Relaxed structures: IrPtGeSi

Biaxial strain was applied to IrPtGeSi in the (010) plane. Positive strain is tensile. Indices refer to the conventional cell of the ordered crystal (Pm). The atoms and the rest of the lattice relaxed, so that the only stress is the imposed one.

IrPtGeSi (Pm), relaxed in PBEsol (CP2K):
{"group": "Pm", "cell": {"a": 5.524, "b": 3.628, "c": 6.11, "beta": 90.24}, "sites": [["Ge", "1a", 0.1799, 0, 0.422], ["Ge", "1b", 0.3153, 0.5, 0.9091], ["Ir", "1a", 0.5081, 0, 0.6991], ["Ir", "1a", 0.9943, 0, 0.7995], ["Pt", "1b", 0.512, 0.5, 0.305], ["Pt", "1b", 0.9954, 0.5, 0.1917], ["Si", "1a", 0.6837, 0, 0.0765], ["Si", "1b", 0.8113, 0.5, 0.5972]]}

IrPtGeSi (Pm), -1% biaxial strain in the (010) plane, relaxed in PBE (VASP):
{"group": "Pm", "cell": {"a": 5.513, "b": 3.674, "c": 6.111, "beta": 90.25}, "sites": [["Ge", "1a", 0.1793, 0, 0.422], ["Ge", "1b", 0.3151, 0.5, 0.9077], ["Ir", "1a", 0.5073, 0, 0.7005], ["Ir", "1a", 0.9945, 0, 0.7989], ["Pt", "1b", 0.5123, 0.5, 0.3036], ["Pt", "1b", 0.997, 0.5, 0.1938], ["Si", "1a", 0.6823, 0, 0.0763], ["Si", "1b", 0.8121, 0.5, 0.5973]]}

IrPtGeSi (Pm), -0.5% biaxial strain in the (010) plane, relaxed in PBE (VASP):
{"group": "Pm", "cell": {"a": 5.541, "b": 3.656, "c": 6.142, "beta": 90.25}, "sites": [["Ge", "1a", 0.1799, 0, 0.4231], ["Ge", "1b", 0.3145, 0.5, 0.9088], ["Ir", "1a", 0.5067, 0, 0.7009], ["Ir", "1a", 0.9936, 0, 0.7983], ["Pt", "1b", 0.5134, 0.5, 0.3033], ["Pt", "1b", 0.9976, 0.5, 0.1937], ["Si", "1a", 0.6831, 0, 0.0752], ["Si", "1b", 0.8112, 0.5, 0.5966]]}

IrPtGeSi (Pm), +0.5% biaxial strain in the (010) plane, relaxed in PBE (VASP):
{"group": "Pm", "cell": {"a": 5.597, "b": 3.619, "c": 6.204, "beta": 90.25}, "sites": [["Ge", "1a", 0.1809, 0, 0.4253], ["Ge", "1b", 0.3134, 0.5, 0.9112], ["Ir", "1a", 0.5055, 0, 0.7015], ["Ir", "1a", 0.9917, 0, 0.7971], ["Pt", "1b", 0.5158, 0.5, 0.303], ["Pt", "1b", 0.9988, 0.5, 0.1933], ["Si", "1a", 0.6845, 0, 0.0731], ["Si", "1b", 0.8093, 0.5, 0.5955]]}

IrPtGeSi (Pm), +1% biaxial strain in the (010) plane, relaxed in PBE (VASP):
{"group": "Pm", "cell": {"a": 5.625, "b": 3.6, "c": 6.235, "beta": 90.25}, "sites": [["Ge", "1a", 0.1813, 0, 0.4264], ["Ge", "1b", 0.313, 0.5, 0.9124], ["Ir", "1a", 0.5049, 0, 0.7018], ["Ir", "1a", 0.9908, 0, 0.7966], ["Pt", "1b", 0.5171, 0.5, 0.3028], ["Pt", "1b", 0.9994, 0.5, 0.193], ["Si", "1a", 0.6853, 0, 0.0722], ["Si", "1b", 0.8084, 0.5, 0.5949]]}

IrPtGeSi (Pm), +1% biaxial strain in the (010) plane, relaxed in PBEsol (CP2K):
{"group": "Pm", "cell": {"a": 5.58, "b": 3.59, "c": 6.171, "beta": 90.24}, "sites": [["Ge", "1a", 0.1809, 0, 0.4241], ["Ge", "1b", 0.3143, 0.5, 0.9115], ["Ir", "1a", 0.5071, 0, 0.6995], ["Ir", "1a", 0.9926, 0, 0.7986], ["Pt", "1b", 0.5142, 0.5, 0.3047], ["Pt", "1b", 0.9963, 0.5, 0.1912], ["Si", "1a", 0.6852, 0, 0.0745], ["Si", "1b", 0.8095, 0.5, 0.5959]]}

IrPtGeSi (Pm), +1% biaxial strain in the (010) plane, other dimensions held, relaxed in PBE (VASP):
{"group": "Pm", "cell": {"a": 5.625, "b": 3.637, "c": 6.235, "beta": 90.25}, "sites": [["Ge", "1a", 0.1816, 0, 0.4252], ["Ge", "1b", 0.3124, 0.5, 0.9107], ["Ir", "1a", 0.5039, 0, 0.7027], ["Ir", "1a", 0.9899, 0, 0.7959], ["Pt", "1b", 0.0007, 0.5, 0.1931], ["Pt", "1b", 0.5182, 0.5, 0.3027], ["Si", "1a", 0.6855, 0, 0.0732], ["Si", "1b", 0.8077, 0.5, 0.5965]]}
